Relaxed structures: Y2O3

In Y2O3, one O atom in 18 (site 5 of 5) was replaced by N, P or Cl. All runs used one cell of 30 atoms, in which the atoms and the lattice relaxed.

N substituting for O (site 5 of 5) in Y2O3 (C2/m), 1 in 18, spin-polarized, relaxed in PBE:
{"group": "P-1", "cell": {"a": 7.037, "b": 7.213, "c": 9.371, "alpha": 93.9, "beta": 112.05, "gamma": 104.07}, "sites": [["N", "1a", 0, 0, 0], ["O", "1d", 0.5, 0, 0], ["O", "2i", 0.0454, 0.7426, 0.716], ["O", "2i", 0.1572, 0.9415, 0.3426], ["O", "2i", 0.1651, 0.411, 0.6239], ["O", "2i", 0.1762, 0.6528, 0.0302], ["O", "2i", 0.3209, 0.3494, 0.9705], ["O", "2i", 0.3361, 0.5871, 0.3777], ["O", "2i", 0.342, 0.0563, 0.6554], ["O", "2i", 0.4581, 0.2582, 0.2835], ["Y", "2i", 0.1655, 0.3836, 0.1396], ["Y", "2i", 0.1728, 0.0642, 0.8118], ["Y", "2i", 0.1875, 0.7288, 0.5111], ["Y", "2i", 0.3116, 0.2705, 0.4884], ["Y", "2i", 0.33, 0.938, 0.1877], ["Y", "2i", 0.3359, 0.619, 0.8632]]}

P substituting for O (site 5 of 5) in Y2O3 (C2/m), 1 in 18, spin-polarized, relaxed in PBE:
{"group": "P-1", "cell": {"a": 7.166, "b": 7.179, "c": 9.452, "alpha": 111.11, "beta": 94.56, "gamma": 103.95}, "sites": [["O", "1a", 0, 0, 0], ["O", "2i", 0.0565, 0.3271, 0.6523], ["O", "2i", 0.0599, 0.843, 0.6482], ["O", "2i", 0.2493, 0.4525, 0.2938], ["O", "2i", 0.2628, 0.9721, 0.2859], ["O", "2i", 0.3423, 0.329, 0.9714], ["O", "2i", 0.3588, 0.8266, 0.9723], ["O", "2i", 0.3853, 0.6596, 0.6354], ["O", "2i", 0.4184, 0.1625, 0.618], ["P", "1c", 0, 0.5, 0], ["Y", "2i", 0.0597, 0.1484, 0.8052], ["Y", "2i", 0.0935, 0.6621, 0.7872], ["Y", "2i", 0.2669, 0.3122, 0.4883], ["Y", "2i", 0.2743, 0.8104, 0.4837], ["Y", "2i", 0.3685, 0.1587, 0.1321], ["Y", "2i", 0.3934, 0.6709, 0.1405]]}

Cl substituting for O (site 5 of 5) in Y2O3 (C2/m), 1 in 18, relaxed in PBE:
{"group": "P-1", "cell": {"a": 7.169, "b": 7.198, "c": 9.362, "alpha": 69.8, "beta": 75.22, "gamma": 75.79}, "sites": [["Cl", "1a", 0, 0, 0], ["O", "1c", 0, 0.5, 0], ["O", "2i", 0.0461, 0.3288, 0.3561], ["O", "2i", 0.071, 0.7925, 0.3344], ["O", "2i", 0.2446, 0.843, 0.7139], ["O", "2i", 0.2615, 0.3131, 0.7238], ["O", "2i", 0.3421, 0.1493, 0.0312], ["O", "2i", 0.3521, 0.6502, 0.0284], ["O", "2i", 0.3825, 0.9793, 0.3638], ["O", "2i", 0.4239, 0.4438, 0.3821], ["Y", "2i", 0.0667, 0.6135, 0.1877], ["Y", "2i", 0.0884, 0.1123, 0.2282], ["Y", "2i", 0.2527, 0.1807, 0.5225], ["Y", "2i", 0.2796, 0.6838, 0.5073], ["Y", "2i", 0.3757, 0.4683, 0.8656], ["Y", "2i", 0.3968, 0.965, 0.8591]]}
